Tetragonal Co2Al3Cu2 from first principles

Co2Al3Cu2 was built from Co2Ag3Cu2 (Immm; itself made from Ag by substitution) by replacing Ag by Rh, then replacing Rh by Al.

The geometry is from PBEsol (VASP, 500 eV cutoff) under symmetry constraints. Values from the machine-learned potential PET-OMat-S follow a separate relaxation.

Computing times, on virtual CPUs of a shared Intel Xeon server
Method | k-points | One run
PBEsol (VASP) | 14×14×14 | 2.1 min on 4 CPUs
PET-OMat-S | n/a | under 1 s on 1 CPU
One run is the wall time to compute the 7-atom cell from scratch, at fixed geometry with those k-points, plus any analysis of its bands, orbitals and charges, which differs between methods.

The properties listed below are for a state with no moment on Co. The density of states is a broadened average over interpolated bands, and can be 20% or more from the value at the Fermi level itself.

data_Co2Al3Cu2
_symmetry_space_group_name_H-M 'I4/mmm'
_symmetry_Int_Tables_number 139
_cell_length_a 2.722
_cell_length_b 2.722
_cell_length_c 23.892
_cell_angle_alpha 90
_cell_angle_beta 90
_cell_angle_gamma 90
loop_
_atom_site_label
_atom_site_fract_x
_atom_site_fract_y
_atom_site_fract_z
Co1 0 0 0.1544
Cu1 0 0 0.2816
Al1 0 0 0
Al2 0 0 0.4061

At 0 K, PET-OMat-S finds it unstable against strain.

Property | PBEsol | PET-OMat-S
Formation energy (eV/atom) | −0.063 | −0.058
Volume per atom (Å³) | 12.64 | 13.04
Density of states at E_F (states/eV per atom) | 0.77 | n/a

It has no band gap in PBEsol, and the states at the Fermi level are mainly Co d.